Relaxed structures: HfZr2S6

In HfZr2S6, every Zr atom was replaced by Ti or Sn. Each began in the structure of HfZr2S6, and the atoms and the lattice relaxed within its symmetry.

HfZr2S6 (R-3), relaxed in optB88-vdW (SIESTA):
{"group": "R-3", "cell": {"a": 6.349, "c": 17.531}, "sites": [["Hf", "3a", 0, 0, 0], ["S", "18f", 0, 0.6696, 0.9167], ["Zr", "6c", 0, 0, 0.3334]]}

HfTi2S6 (R-3), relaxed in r2SCAN+D3(BJ) (our DFT code):
{"group": "R-3", "cell": {"a": 6.035, "c": 17.262}, "sites": [["Hf", "3a", 0, 0, 0], ["S", "18f", 0.0002, 0.3449, 0.9181], ["Ti", "6c", 0, 0, 0.3335]]}

HfTi2S6 (R-3), relaxed in rVV10 (our DFT code):
{"group": "R-3", "cell": {"a": 6.102, "c": 17.284}, "sites": [["Hf", "3a", 0, 0, 0], ["S", "18f", 0.0002, 0.6553, 0.9172], ["Ti", "6c", 0, 0, 0.3337]]}

HfTi2S6 (R-3), relaxed in HSE06+D3 (VASP):
{"group": "R-3", "cell": {"a": 6.002, "c": 17.685}, "sites": [["Hf", "3a", 0, 0, 0], ["S", "18f", 0.0002, 0.6547, 0.9202], ["Ti", "6c", 0, 0, 0.3334]]}

HfTi2S6 (R-3), relaxed in optB88-vdW (SIESTA):
{"group": "R-3", "cell": {"a": 6.069, "c": 17.353}, "sites": [["Hf", "3a", 0, 0, 0], ["S", "18f", 0.0001, 0.3438, 0.9172], ["Ti", "6c", 0, 0, 0.3333]]}

HfSn2S6 (R-3), relaxed in r2SCAN+D3(BJ) (our DFT code):
{"group": "R-3", "cell": {"a": 6.343, "c": 17.902}, "sites": [["Hf", "3a", 0, 0, 0], ["S", "18f", 0.0002, 0.3326, 0.2521], ["Sn", "6c", 0, 0, 0.3336]]}

HfSn2S6 (R-3), relaxed in rVV10 (our DFT code):
{"group": "R-3", "cell": {"a": 6.461, "c": 17.653}, "sites": [["Hf", "3a", 0, 0, 0], ["S", "18f", 0.001, 0.3316, 0.9162], ["Sn", "6c", 0, 0, 0.3337]]}

HfSn2S6 (R-3), relaxed in HSE06+D3 (VASP):
{"group": "R-3", "cell": {"a": 6.318, "c": 18.328}, "sites": [["Hf", "3a", 0, 0, 0], ["S", "18f", 0.0004, 0.3343, 0.921], ["Sn", "6c", 0, 0, 0.3335]]}

HfSn2S6 (R-3), relaxed in optB88-vdW (SIESTA):
{"group": "R-3", "cell": {"a": 6.453, "c": 17.627}, "sites": [["Hf", "3a", 0, 0, 0], ["S", "18f", 0.0009, 0.3285, 0.9154], ["Sn", "6c", 0, 0, 0.3337]]}

HfTi2S6 (R-3), held on the lattice of HfZr2S6, relaxed in r2SCAN+D3(BJ) (our DFT code) (doubtful):
{"group": "R-3", "cell": {"a": 6.334, "c": 17.565}, "sites": [["Hf", "3a", 0, 0, 0], ["S", "18f", 0.0014, 0.6568, 0.9234], ["Ti", "6c", 0, 0, 0.3401]]}

HfTi2S6 (R-3), held on the lattice of HfZr2S6, relaxed in rVV10 (our DFT code):
{"group": "R-3", "cell": {"a": 6.392, "c": 17.512}, "sites": [["Hf", "3a", 0, 0, 0], ["S", "18f", 0.0017, 0.6572, 0.922], ["Ti", "6c", 0, 0, 0.3436]]}

HfTi2S6 (R-3), held on the lattice of HfZr2S6, relaxed in HSE06+D3 (VASP):
{"group": "R-3", "cell": {"a": 6.311, "c": 18.02}, "sites": [["Hf", "3a", 0, 0, 0], ["S", "18f", 0.0001, 0.6554, 0.9257], ["Ti", "6c", 0, 0, 0.3335]]}

HfTi2S6 (R-3), held on the lattice of HfZr2S6, relaxed in optB88-vdW (SIESTA):
{"group": "R-3", "cell": {"a": 6.349, "c": 17.529}, "sites": [["Hf", "3a", 0, 0, 0], ["S", "18f", 0.002, 0.3438, 0.9217], ["Ti", "6c", 0, 0, 0.3421]]}
